Tetragonal PbLaN from first principles

This crystal was built from BaLaO (P4/nmm) by replacing O by N, then replacing Ba by Pb.

How was it computed?
We optimised the atoms and lattice with plane-wave r2SCAN in VASP, keeping the symmetry. For comparison we relaxed it with PBEsol (VASP), the machine-learned potential SevenNet-0 and vdW-DF3-opt1 (Quantum ESPRESSO).

Computing times, on virtual CPUs of a shared Intel Xeon server
Method | k-points | One run
r2SCAN (VASP) | 9×9×5 | not given
r2SCAN (GPAW) | 9×9×5 | 28 min on 8 CPUs
PBEsol (VASP) | 9×9×5 | not given
vdW-DF3-opt1 (Quantum ESPRESSO) | 9×9×5 | not given
SCAN (VASP) | 9×9×5 | not given
HSE06 (VASP) | 5×5×3 | not given
SevenNet-0 | n/a | under 1 s on 1 CPU
One run is the wall time to compute the 6-atom cell from scratch, at fixed geometry with those k-points, plus any analysis of its bands, orbitals and charges, which differs between methods.

The density of states is a broadened average over interpolated bands, and can be 20% or more from the value at the Fermi level itself.

Where are the atoms?
Tetragonal, P4/nmm (No. 129, origin choice 1), with a = 4.257 Å, c = 8.692 Å
N 2a (0, 0, 0)
Pb 2c (1/2, 0, 0.422)
La 2c (0, 1/2, 0.122)

What does the calculation predict?
Property | r2SCAN | PBEsol | SevenNet-0 | vdW-DF3-opt1
Formation energy (eV/atom) | −0.867 | −0.758 | −0.794 | n/a
Volume per atom (Å³) | 26.26 | 24.97 | 27.96 | 25.11
Bulk modulus (GPa) | n/a | n/a | 22 | n/a
Density of states at E_F (states/eV per atom) | 0.73 | 0.72 | n/a | 0.73
Highest phonon at Γ (cm⁻¹) | n/a | n/a | 454 | n/a

It has no band gap in r2SCAN, and the states at the Fermi level are mainly N p and Pb p.

What is known of its stability?
At 0 K, SG4 in the program VASP finds it unstable against strain, though local-orbital optB88-vdW in the program SIESTA finds no imaginary vibration at the zone centre.